Relaxed structures: CO2

In CO2, every O atom was replaced by S, Se or Te. Each began in the structure of CO2, and the atoms and the lattice relaxed within its symmetry.

CO2 (Pnma), relaxed in rVV10 (VASP) (doubtful: two programs disagree under rVV10):
{"group": "Pnma", "cell": {"a": 8.929, "b": 5.056, "c": 3.648}, "sites": [["C", "4c", 0.132, 0.25, 0.5317], ["O", "4c", 0.0235, 0.25, 0.715], ["O", "4c", 0.2406, 0.25, 0.3486]]}

CS2 (Pnma), relaxed in rVV10 (VASP):
{"group": "Pnma", "cell": {"a": 8.387, "b": 6.398, "c": 5.543}, "sites": [["C", "4c", 0.1322, 0.25, 0.5014], ["S", "4c", 0.0198, 0.25, 0.7261], ["S", "4c", 0.2452, 0.25, 0.2776]]}

CTe2 (Pnma), relaxed in rVV10 (VASP) (doubtful: two programs disagree under rVV10):
{"group": "Pnma", "cell": {"a": 9.189, "b": 7.028, "c": 6.28}, "sites": [["C", "4c", 0.1345, 0.25, 0.4979], ["Te", "4c", 0.0084, 0.25, 0.7452], ["Te", "4c", 0.2364, 0.75, 0.7543]]}
